Relaxed structures: YNiSb

Biaxial strain was applied to YNiSb in the (001) plane. Positive strain is tensile. The atoms and the rest of the lattice relaxed, so that the only stress is the imposed one.

YNiSb (F-43m), relaxed in PBEsol (VASP):
{"group": "F-43m", "cell": {"a": 6.271}, "sites": [["Ni", "4d", 0.25, 0.25, 0.75], ["Sb", "4a", 0, 0, 0], ["Y", "4b", 0, 0, 0.5]]}

YNiSb (F-43m), -1.2% biaxial strain in the (001) plane, relaxed in PBEsol (VASP):
{"group": "I-4m2", "cell": {"a": 4.381, "c": 6.307}, "sites": [["Ni", "2d", 0, 0.5, 0.75], ["Sb", "2a", 0, 0, 0], ["Y", "2b", 0, 0, 0.5]]}

YNiSb (F-43m), -1.2% biaxial strain in the (001) plane, relaxed in LDA (CP2K):
{"group": "I-4m2", "cell": {"a": 4.336, "c": 6.243}, "sites": [["Ni", "2d", 0, 0.5, 0.75], ["Sb", "2a", 0, 0, 0], ["Y", "2b", 0, 0, 0.5]]}

YNiSb (F-43m), -2.4% biaxial strain in the (001) plane, relaxed in PBEsol (VASP):
{"group": "I-4m2", "cell": {"a": 4.328, "c": 6.346}, "sites": [["Ni", "2d", 0, 0.5, 0.75], ["Sb", "2a", 0, 0, 0], ["Y", "2b", 0, 0, 0.5]]}

YNiSb (F-43m), -2.4% biaxial strain in the (001) plane, relaxed in LDA (CP2K):
{"group": "I-4m2", "cell": {"a": 4.284, "c": 6.283}, "sites": [["Ni", "2d", 0, 0.5, 0.75], ["Sb", "2a", 0, 0, 0], ["Y", "2b", 0, 0, 0.5]]}

YNiSb (F-43m), -3.6% biaxial strain in the (001) plane, relaxed in PBEsol (VASP):
{"group": "I-4m2", "cell": {"a": 4.274, "c": 6.389}, "sites": [["Ni", "2d", 0, 0.5, 0.75], ["Sb", "2a", 0, 0, 0], ["Y", "2b", 0, 0, 0.5]]}

YNiSb (F-43m), -3.6% biaxial strain in the (001) plane, relaxed in LDA (CP2K):
{"group": "I-4m2", "cell": {"a": 4.231, "c": 6.326}, "sites": [["Ni", "2d", 0, 0.5, 0.75], ["Sb", "2a", 0, 0, 0], ["Y", "2b", 0, 0, 0.5]]}

YNiSb (F-43m), -3.6% biaxial strain in the (001) plane, other dimensions held, relaxed in PBEsol (VASP):
{"group": "I-4m2", "cell": {"a": 4.274, "c": 6.271}, "sites": [["Ni", "2d", 0, 0.5, 0.75], ["Sb", "2a", 0, 0, 0], ["Y", "2b", 0, 0, 0.5]]}

YNiSb (F-43m), -3.6% biaxial strain in the (001) plane, other dimensions held, relaxed in LDA (CP2K):
{"group": "I-4m2", "cell": {"a": 4.231, "c": 6.207}, "sites": [["Ni", "2d", 0, 0.5, 0.75], ["Sb", "2a", 0, 0, 0], ["Y", "2b", 0, 0, 0.5]]}
